Computed properties of Ti2V2CN3 (Cmmm)

The starting structure is that of TiN (Fm-3m), with 1/4 of the N replaced by C and 1/2 of the Ti replaced by V in one ordered arrangement.

Method
Our DFT code relaxed the cell in r2SCAN, with our DFT code's soft PAW datasets, plane waves to 500 eV, Gaussian smearing of 0.1 eV. A copy was also relaxed with the hybrid HSE06 (our DFT code).

Computing times, on virtual CPUs of a shared AMD EPYC server
Method | k-points | One run
r2SCAN (our DFT code) | 8×8×13 | 42 s on 1 CPU
r2SCAN+rVV10 (our DFT code) | 8×8×13 | 33 s on 1 CPU
HSE06 (our DFT code) | 7×7×11 | 47 s on 4 CPUs
HISS (our DFT code) | 7×7×11 | 50 s on 4 CPUs
PBEsol+DMFT (w2dynamics) | 14×8×8 | not given
One run is the wall time to compute the 8-atom cell from scratch, at fixed geometry with those k-points, plus any analysis of its bands, orbitals and charges, which differs between methods. DMFT's k-points and times are for primitive cells, which can have fewer atoms, and one run covers its bands and all the iterations of its loop.

The formation energy's elemental references include diamond-cubic C. The resistivity is only the part that phonons cause in a perfect, ordered crystal, by the Boltzmann equation with harmonic phonons and no thermal expansion. In tests, half of 74 compounds measured 1.1 to 2 times r2SCAN's value, or 1.2 to 2.1 times PBEsol's, in part from their defects. A quarter measured more, carbides often several times as much, and a few about a third less than was computed. With a mean free path under about 3 nm a real metal's resistivity begins to saturate. That is left out, and may be why PBEsol puts titanium's and vanadium's about 25% high. Vanadium's is 60% high in r2SCAN, which makes its coupling too strong. The mean over directions is the inverse of the mean conductivity, and is near a polycrystal's value. HSE06 tends to make a metal's bands too wide and its moments too large, so a GGA is often nearer to measurement.

Structure
{"space_group": "Cmmm (No. 65)", "abc_angstrom": [5.919, 8.375, 2.961], "angles": [90, 90, 90], "sites": [["C", "2d", 0, 0, 0.5], ["N", "4e", 0.25, 0.25, 0], ["N", "2c", 0, 0.5, 0.5], ["Ti", "4j", 0, 0.2516, 0.5], ["V", "4g", 0.2298, 0, 0]]}

Stability
At 0 K, r2SCAN finds no imaginary vibration in a supercell of 128 atoms.

Properties
Formation energy (eV/atom): r2SCAN gives −1.403, HSE06 gives −1.315
Volume per atom (Å³): r2SCAN gives 9.17, HSE06 gives 9.00
Resistivity from phonons at 300 K (mean over directions), in μΩ cm: r2SCAN gives 40.4

It has no band gap in r2SCAN, and the states at the Fermi level are mainly V d and Ti d. It has none in HSE06 or HISS either. Local-orbital LDA in the program SIESTA disagrees on the formation energy, giving −1.777 eV/atom. Dynamical mean-field theory (PBEsol+DMFT in w2dynamics; U = 4.6 eV and J = 0.57 eV on Ti d; U = 5.8 eV and J = 0.64 eV on V d; a static U of 6 eV on N p) describes the paramagnet at 600 K. Such results depend on U and J, and some true Mott insulators stay metals. The paramagnet is a Fermi liquid. It has a mass enhancement of 1.5 and no large unscreened d moment.